Relaxed structures: Y5Si3

In Y5Si3, one Si atom in 18 was replaced by Be or Cd. All runs used one cell of 48 atoms, in which the atoms and the lattice relaxed.

Be substituting for Si in Y5Si3 (P63/mcm), 1 in 18, relaxed in r2SCAN:
48
Lattice="8.4494 0 6.4224 -4.2225 7.3098 6.4195 -4.2225 -7.3098 6.4195" pbc="T T T"
Y -1.024 -1.782 1.617
Y 2.064 0 1.587
Y -1.024 1.782 1.617
Si -1.665 -2.883 4.817
Y 1.031 -1.785 4.817
Y -2.056 0 4.83
Y 1.031 1.785 4.817
Si -1.665 2.883 4.817
Si 3.336 0 4.853
Y 6.393 0 4.883
Y -4.22 -2.451 6.423
Y -4.22 2.451 6.423
Si -2.555 -4.421 8.04
Si 1.669 -2.884 8.043
Y -1.027 -1.793 8.035
Si -3.328 0 8.009
Y 2.058 0 8.018
Si 5.121 0 8.012
Y -1.027 1.793 8.035
Si 1.669 2.884 8.043
Si -2.555 4.421 8.04
Y 0.038 -4.958 9.623
Y -4.242 -2.425 9.626
Y 4.228 -2.439 9.63
Y -4.242 2.425 9.626
Y 4.228 2.439 9.63
Y 0.038 4.958 9.623
Si -1.655 -2.887 11.184
Y 1.033 -1.788 11.218
Y -2.047 0 11.212
Si 3.329 0 11.248
Y 1.033 1.788 11.218
Si -1.655 2.887 11.184
Si 2.57 -4.427 11.255
Si -5.105 0 11.262
Si 2.57 4.427 11.255
Y -0.012 -4.835 12.843
Y -4.19 -2.412 12.845
Y -4.19 2.412 12.845
Y -0.012 4.835 12.843
Si 1.656 -2.875 14.448
Y -1.061 -1.738 14.45
Be -3.383 0 14.398
Y 2.058 0 14.419
Y -1.061 1.738 14.45
Si 1.656 2.875 14.448
Y 1.035 -1.778 17.645
Y 1.035 1.778 17.645

Be substituting for Si in Y5Si3 (P63/mcm), 1 in 18, relaxed in PBEsol:
48
Lattice="8.365 0 6.3042 -4.1821 7.2437 6.3036 -4.1821 -7.2437 6.3036" pbc="T T T"
Y -1.014 -1.767 1.58
Y 2.051 0 1.568
Y -1.014 1.767 1.58
Si -1.652 -2.861 4.747
Y 1.021 -1.768 4.735
Y -2.042 0 4.737
Y 1.021 1.768 4.735
Si -1.652 2.861 4.747
Si 3.307 0 4.76
Y 6.322 0 4.791
Y -4.185 -2.415 6.308
Y -4.185 2.415 6.308
Si -2.521 -4.378 7.882
Si 1.654 -2.865 7.894
Y -1.019 -1.776 7.88
Si -3.305 0 7.883
Y 2.038 0 7.883
Si 5.063 0 7.869
Y -1.019 1.776 7.88
Si 1.654 2.865 7.894
Si -2.521 4.378 7.882
Y 0.032 -4.892 9.454
Y -4.204 -2.427 9.453
Y 4.19 -2.422 9.456
Y -4.204 2.427 9.453
Y 4.19 2.422 9.456
Y 0.032 4.892 9.454
Si -1.646 -2.865 10.98
Y 1.02 -1.772 11.018
Si -5.054 0 11.031
Y -2.035 0 10.975
Si 3.298 0 11.03
Y 1.02 1.772 11.018
Si -1.646 2.865 10.98
Si 2.539 -4.382 11.054
Si 2.539 4.382 11.054
Y -0.017 -4.797 12.609
Y -4.145 -2.382 12.606
Y -4.145 2.382 12.606
Y -0.017 4.797 12.609
Si 1.638 -2.856 14.179
Y -1.048 -1.736 14.185
Be -3.353 0 14.159
Y 2.036 0 14.176
Y -1.048 1.736 14.185
Si 1.638 2.856 14.179
Y 1.022 -1.766 17.334
Y 1.022 1.766 17.334

Be substituting for Si in Y5Si3 (P63/mcm), 1 in 18, relaxed in r2SCAN+SOC:
48
Lattice="8.4488 0 6.423 -4.2225 7.3111 6.4204 -4.2225 -7.3111 6.4204" pbc="T T T"
Y -1.025 -1.784 1.616
Y 2.067 0 1.591
Y -1.025 1.784 1.616
Si -1.665 -2.883 4.818
Y 1.032 -1.786 4.819
Y -2.058 0 4.829
Si 3.336 0 4.844
Y 1.032 1.786 4.819
Si -1.665 2.883 4.818
Y 6.391 0 4.879
Y -4.221 -2.45 6.424
Y -4.221 2.45 6.424
Si -2.555 -4.422 8.039
Si 1.669 -2.884 8.04
Y -1.028 -1.793 8.034
Si -3.328 0 8.012
Y 2.059 0 8.023
Si 5.121 0 8.016
Y -1.028 1.793 8.034
Si 1.669 2.884 8.04
Si -2.555 4.422 8.039
Y 0.037 -4.95 9.625
Y -4.24 -2.429 9.628
Y 4.226 -2.441 9.631
Y -4.24 2.429 9.628
Y 4.226 2.441 9.631
Y 0.037 4.95 9.625
Si -1.656 -2.887 11.19
Y 1.033 -1.789 11.222
Y -2.049 0 11.208
Si 3.328 0 11.248
Y 1.033 1.789 11.222
Si -1.656 2.887 11.19
Si 2.569 -4.428 11.257
Si -5.106 0 11.261
Si 2.569 4.428 11.257
Y -0.012 -4.841 12.844
Y -4.191 -2.41 12.847
Y -4.191 2.41 12.847
Y -0.012 4.841 12.844
Si 1.655 -2.876 14.45
Y -1.062 -1.741 14.449
Be -3.384 0 14.409
Y 2.059 0 14.424
Y -1.062 1.741 14.449
Si 1.655 2.876 14.45
Y 1.035 -1.78 17.649
Y 1.035 1.78 17.649

Be substituting for Si in Y5Si3 (P63/mcm), 1 in 18, relaxed in HSE06:
48
Lattice="8.4311 0 6.4094 -4.215 7.2916 6.4087 -4.215 -7.2916 6.4087" pbc="T T T"
Y -1.02 -1.772 1.608
Y 2.054 0 1.598
Y -1.02 1.772 1.608
Si -1.665 -2.883 4.817
Y 1.024 -1.776 4.818
Y -2.045 0 4.81
Si 3.331 0 4.844
Y 1.024 1.776 4.818
Si -1.665 2.883 4.817
Y 6.387 0 4.858
Y -4.216 -2.431 6.412
Y -4.216 2.431 6.412
Si -2.55 -4.404 8.017
Si 1.666 -2.885 8.021
Y -1.023 -1.787 8.014
Si -3.329 0 8.008
Y 2.048 0 8.013
Si 5.102 0 8.009
Y -1.023 1.787 8.014
Si 1.666 2.885 8.021
Si -2.55 4.404 8.017
Y 0.036 -4.945 9.605
Y -4.235 -2.432 9.608
Y 4.218 -2.448 9.611
Y -4.235 2.432 9.608
Y 4.218 2.448 9.611
Y 0.036 4.945 9.605
Si 2.56 -4.409 11.242
Si -1.656 -2.887 11.168
Y 1.028 -1.779 11.203
Si -5.094 0 11.207
Y -2.035 0 11.178
Si 3.329 0 11.212
Y 1.028 1.779 11.203
Si -1.656 2.887 11.168
Si 2.56 4.409 11.242
Y -0.013 -4.832 12.822
Y -4.182 -2.375 12.825
Y -4.182 2.375 12.825
Y -0.013 4.832 12.822
Si 1.655 -2.874 14.416
Y -1.065 -1.722 14.418
Be -3.379 0 14.399
Y 2.044 0 14.408
Y -1.065 1.722 14.418
Si 1.655 2.874 14.416
Y 1.028 -1.768 17.619
Y 1.028 1.768 17.619

Be substituting for Si in Y5Si3 (P63/mcm), 1 in 18, relaxed in HSEsol:
48
Lattice="8.3763 0 6.3442 -4.1888 7.2451 6.3451 -4.1888 -7.2451 6.3451" pbc="T T T"
Y -1.013 -1.758 1.587
Y 2.038 0 1.588
Y -1.013 1.758 1.587
Si -1.657 -2.866 4.777
Y 1.016 -1.763 4.772
Y -2.032 0 4.756
Si 3.311 0 4.785
Y 6.347 0 4.805
Y 1.016 1.763 4.772
Si -1.657 2.866 4.777
Y -4.189 -2.406 6.349
Y -4.189 2.406 6.349
Si -2.532 -4.374 7.93
Si 1.656 -2.869 7.938
Y -1.017 -1.773 7.93
Si -3.31 0 7.941
Y 2.032 0 7.941
Si 5.066 0 7.936
Y -1.017 1.773 7.93
Si 1.656 2.869 7.938
Si -2.532 4.374 7.93
Y 0.034 -4.903 9.51
Y -4.21 -2.429 9.513
Y 4.192 -2.441 9.515
Y -4.21 2.429 9.513
Y 4.192 2.441 9.515
Y 0.034 4.903 9.51
Si 2.541 -4.38 11.134
Si -1.648 -2.87 11.059
Y 1.018 -1.766 11.095
Si -5.06 0 11.084
Y -2.023 0 11.056
Si 3.307 0 11.089
Y 1.018 1.766 11.095
Si -1.648 2.87 11.059
Si 2.541 4.38 11.134
Y -0.017 -4.809 12.694
Y -4.155 -2.353 12.695
Y -4.155 2.353 12.695
Y -0.017 4.809 12.694
Si 1.643 -2.858 14.265
Y -1.056 -1.71 14.272
Be -3.362 0 14.263
Y 2.028 0 14.271
Y -1.056 1.71 14.272
Si 1.643 2.858 14.265
Y 1.018 -1.754 17.446
Y 1.018 1.754 17.446

Cd substituting for Si in Y5Si3 (P63/mcm), 1 in 18, relaxed in r2SCAN:
48
Lattice="8.469 0 6.4198 -4.2339 7.355 6.4189 -4.2339 -7.355 6.4189" pbc="T T T"
Y -1.034 -1.804 1.607
Y 1.997 0 1.604
Y -1.034 1.804 1.607
Si 3.359 0 4.714
Si -1.67 -2.883 4.778
Y 1.041 -1.786 4.806
Y -2.063 0 4.791
Y 1.041 1.786 4.806
Si -1.67 2.883 4.778
Y -0.031 -4.826 6.408
Y -4.205 -2.455 6.421
Y 4.226 -2.408 6.418
Y 4.226 2.408 6.418
Y -4.205 2.455 6.421
Y -0.031 4.826 6.408
Si -2.574 -4.441 8.039
Si 1.675 -2.872 8.005
Y -1.032 -1.777 8.02
Si -3.338 0 8.022
Si 5.137 0 8.044
Y -1.032 1.777 8.02
Si 1.675 2.872 8.005
Si -2.574 4.441 8.039
Y 2.06 0 8.058
Y 0.011 -4.804 9.639
Y 4.217 -2.455 9.629
Y -4.231 -2.439 9.628
Y -4.231 2.439 9.628
Y 4.217 2.455 9.629
Y 0.011 4.804 9.639
Y -2.065 0 11.206
Si 3.333 0 11.244
Si 2.579 -4.453 11.257
Si -1.668 -2.892 11.262
Y 1.035 -1.793 11.265
Si -5.123 0 11.289
Y 1.035 1.793 11.265
Si -1.668 2.892 11.262
Si 2.579 4.453 11.257
Si 1.679 -2.904 14.432
Y -0.995 -1.833 14.434
Y 2.073 0 14.432
Y -0.995 1.833 14.434
Si 1.679 2.904 14.432
Cd -3.397 0 14.463
Y 1.035 -1.798 17.642
Y 1.035 1.798 17.642
Y -2.059 0 17.681

Cd substituting for Si in Y5Si3 (P63/mcm), 1 in 18, relaxed in PBEsol:
48
Lattice="8.3854 0 6.3031 -4.1891 7.2896 6.2983 -4.1891 -7.2896 6.2983" pbc="T T T"
Y -1.023 -1.789 1.585
Y 1.977 0 1.566
Y -1.023 1.789 1.585
Si 3.341 0 4.599
Si -1.656 -2.862 4.663
Y 1.035 -1.77 4.702
Y -2.044 0 4.706
Y 1.035 1.77 4.702
Si -1.656 2.862 4.663
Y 6.345 0 4.768
Y -0.05 -4.752 6.284
Y -4.149 -2.45 6.3
Y 4.191 -2.378 6.295
Y 4.191 2.378 6.295
Y -4.149 2.45 6.3
Y -0.05 4.752 6.284
Si 1.666 -2.85 7.843
Si -3.311 0 7.85
Si 1.666 2.85 7.843
Si -2.538 -4.4 7.91
Y -1.02 -1.757 7.877
Y 2.039 0 7.898
Si 5.083 0 7.897
Y -1.02 1.757 7.877
Si -2.538 4.4 7.91
Y 0.026 -4.737 9.464
Y -4.18 -2.395 9.45
Y 4.163 -2.42 9.452
Y -4.18 2.395 9.45
Y 4.163 2.42 9.452
Y 0.026 4.737 9.464
Si 2.554 -4.408 11.049
Y -2.047 0 11.009
Si 2.554 4.408 11.049
Si -1.656 -2.872 11.065
Y 1.025 -1.773 11.062
Si -5.064 0 11.106
Si 3.31 0 11.061
Y 1.025 1.773 11.062
Si -1.656 2.872 11.065
Si 1.672 -2.888 14.169
Y -0.974 -1.834 14.166
Cd -3.363 0 14.195
Y 2.052 0 14.156
Y -0.974 1.834 14.166
Si 1.672 2.888 14.169
Y 1.029 -1.787 17.309
Y 1.029 1.787 17.309

Cd substituting for Si in Y5Si3 (P63/mcm), 1 in 18, relaxed in r2SCAN+SOC:
48
Lattice="8.4682 0 6.4202 -4.2334 7.3558 6.4192 -4.2334 -7.3558 6.4192" pbc="T T T"
Y -1.034 -1.805 1.61
Y 1.999 0 1.6
Y -1.034 1.805 1.61
Si 3.358 0 4.723
Si -1.67 -2.884 4.776
Y 1.041 -1.787 4.803
Y -2.064 0 4.796
Y 1.041 1.787 4.803
Si -1.67 2.884 4.776
Y -0.031 -4.819 6.408
Y -4.205 -2.46 6.421
Y 4.226 -2.415 6.418
Y 4.226 2.415 6.418
Y -4.205 2.46 6.421
Y -0.031 4.819 6.408
Si -2.573 -4.442 8.042
Si 1.675 -2.871 8.009
Y -1.033 -1.778 8.025
Si -3.338 0 8.018
Si 5.137 0 8.038
Y -1.033 1.778 8.025
Si 1.675 2.871 8.009
Si -2.573 4.442 8.042
Y 2.061 0 8.05
Y 0.011 -4.812 9.639
Y -4.231 -2.434 9.629
Y 4.217 -2.449 9.63
Y -4.231 2.434 9.629
Y 4.217 2.449 9.63
Y 0.011 4.812 9.639
Y -2.066 0 11.213
Si 2.578 -4.454 11.254
Si -1.667 -2.893 11.259
Y 1.036 -1.794 11.261
Si -5.122 0 11.298
Si 3.333 0 11.25
Y 1.036 1.794 11.261
Si -1.667 2.893 11.259
Si 2.578 4.454 11.254
Si 1.679 -2.903 14.436
Y -0.996 -1.836 14.435
Y 2.074 0 14.428
Y -0.996 1.836 14.435
Si 1.679 2.903 14.436
Cd -3.394 0 14.451
Y 1.035 -1.799 17.642
Y 1.035 1.799 17.642
Y -2.061 0 17.688

Cd substituting for Si in Y5Si3 (P63/mcm), 1 in 18, relaxed in HSE06:
48
Lattice="8.4542 0 6.4115 -4.2263 7.3342 6.4104 -4.2263 -7.3342 6.4104" pbc="T T T"
Y -1.029 -1.794 1.61
Y 1.985 0 1.598
Y -1.029 1.794 1.61
Si 3.351 0 4.743
Si -1.671 -2.884 4.764
Y 1.035 -1.777 4.8
Y -2.051 0 4.793
Y 1.035 1.777 4.8
Si -1.671 2.884 4.764
Y -0.033 -4.812 6.401
Y -4.195 -2.461 6.413
Y 4.218 -2.414 6.413
Y 4.218 2.414 6.413
Y -4.195 2.461 6.413
Y -0.033 4.812 6.401
Si -2.567 -4.421 8.038
Si 1.674 -2.871 8.002
Y -1.028 -1.771 8.019
Si -3.338 0 7.995
Y 2.053 0 8.031
Si 5.121 0 8.027
Y -1.028 1.771 8.019
Si 1.674 2.871 8.002
Si -2.567 4.421 8.038
Y 0.013 -4.818 9.624
Y -4.224 -2.416 9.612
Y 4.207 -2.441 9.616
Y -4.224 2.416 9.612
Y 4.207 2.441 9.616
Y 0.013 4.818 9.624
Si 2.571 -4.434 11.24
Si -1.666 -2.893 11.237
Y 1.033 -1.784 11.243
Y -2.051 0 11.211
Si 3.338 0 11.243
Y 1.033 1.784 11.243
Si -1.666 2.893 11.237
Si 2.571 4.434 11.24
Si -5.11 0 11.267
Si 1.681 -2.903 14.418
Y -0.991 -1.812 14.417
Cd -3.395 0 14.419
Y 2.062 0 14.402
Y -0.991 1.812 14.417
Si 1.681 2.903 14.418
Y 1.03 -1.784 17.608
Y 1.03 1.784 17.608
Y -2.049 0 17.664

Cd substituting for Si in Y5Si3 (P63/mcm), 1 in 18, relaxed in HSEsol:
48
Lattice="8.3986 0 6.3465 -4.1982 7.2854 6.345 -4.1982 -7.2854 6.345" pbc="T T T"
Y -1.021 -1.779 1.598
Y 1.971 0 1.578
Y -1.021 1.779 1.598
Si -1.662 -2.868 4.705
Y 1.027 -1.765 4.746
Si 3.331 0 4.702
Y 1.027 1.765 4.746
Si -1.662 2.868 4.705
Y -2.036 0 4.751
Y -0.037 -4.763 6.335
Y -4.163 -2.457 6.348
Y 4.19 -2.407 6.347
Y 4.19 2.407 6.347
Y -4.163 2.457 6.348
Y -0.037 4.763 6.335
Si 1.665 -2.855 7.925
Y -1.019 -1.758 7.943
Si -3.318 0 7.899
Y 2.038 0 7.939
Si 5.086 0 7.937
Y -1.019 1.758 7.943
Si 1.665 2.855 7.925
Si -2.547 -4.391 7.968
Si -2.547 4.391 7.968
Y 0.019 -4.798 9.526
Y -4.197 -2.385 9.515
Y 4.176 -2.416 9.518
Y -4.197 2.385 9.515
Y 4.176 2.416 9.518
Y 0.019 4.798 9.526
Si 2.553 -4.404 11.122
Si -1.656 -2.875 11.117
Y 1.025 -1.771 11.125
Y -2.034 0 11.103
Si 3.319 0 11.142
Y 1.025 1.771 11.125
Si -1.656 2.875 11.117
Si 2.553 4.404 11.122
Si -5.071 0 11.177
Cd -3.376 0 14.247
Y 2.047 0 14.246
Si 1.672 -2.886 14.276
Y -0.982 -1.798 14.273
Y -0.982 1.798 14.273
Si 1.672 2.886 14.276
Y 1.023 -1.769 17.427
Y 1.023 1.769 17.427
Y -2.035 0 17.494
